Relaxed structures: NiPd

In NiPd, every Ni atom was replaced by Mn or Co. Each began in the structure of NiPd, and the atoms and the lattice relaxed within its symmetry.

NiPd (P4/mmm), spin-polarized, relaxed in optB88-vdW (VASP):
{"group": "P4/mmm", "cell": {"a": 2.711, "c": 3.589}, "sites": [["Ni", "1a", 0, 0, 0], ["Pd", "1d", 0.5, 0.5, 0.5]]}

NiPd (P4/mmm), spin-polarized, relaxed in r2SCAN+rVV10 (VASP):
{"group": "P4/mmm", "cell": {"a": 2.684, "c": 3.555}, "sites": [["Ni", "1a", 0, 0, 0], ["Pd", "1d", 0.5, 0.5, 0.5]]}

NiPd (P4/mmm), spin-polarized, relaxed in OFR2 (VASP):
{"group": "P4/mmm", "cell": {"a": 2.67, "c": 3.553}, "sites": [["Ni", "1a", 0, 0, 0], ["Pd", "1d", 0.5, 0.5, 0.5]]}

NiPd (P4/mmm), spin-polarized, relaxed in HISS (our DFT code) (doubtful: it relaxed to a cell whose proportions differ from the given one's by over 8%):
{"group": "P4/mmm", "cell": {"a": 2.826, "c": 3.433}, "sites": [["Ni", "1a", 0, 0, 0], ["Pd", "1d", 0.5, 0.5, 0.5]]}

MnPd (P4/mmm), spin-polarized, not the ground state, relaxed in optB88-vdW (VASP):
{"group": "P4/mmm", "cell": {"a": 3.047, "c": 3.235}, "sites": [["Mn", "1a", 0, 0, 0], ["Pd", "1d", 0.5, 0.5, 0.5]]}

MnPd (P4/mmm), spin-polarized, not the ground state, relaxed in HISS (our DFT code):
{"group": "P4/mmm", "cell": {"a": 3.066, "c": 3.361}, "sites": [["Mn", "1a", 0, 0, 0], ["Pd", "1d", 0.5, 0.5, 0.5]]}

CoPd (P4/mmm), spin-polarized, unstable to distortion according to a learned potential, relaxed in optB88-vdW (VASP):
{"group": "P4/mmm", "cell": {"a": 2.663, "c": 3.73}, "sites": [["Co", "1a", 0, 0, 0], ["Pd", "1d", 0.5, 0.5, 0.5]]}

CoPd (P4/mmm), spin-polarized, unstable to distortion according to a learned potential, relaxed in r2SCAN+rVV10 (VASP):
{"group": "P4/mmm", "cell": {"a": 2.634, "c": 3.754}, "sites": [["Co", "1a", 0, 0, 0], ["Pd", "1d", 0.5, 0.5, 0.5]]}

CoPd (P4/mmm), spin-polarized, unstable to distortion according to a learned potential, relaxed in OFR2 (VASP):
{"group": "P4/mmm", "cell": {"a": 2.621, "c": 3.716}, "sites": [["Co", "1a", 0, 0, 0], ["Pd", "1d", 0.5, 0.5, 0.5]]}
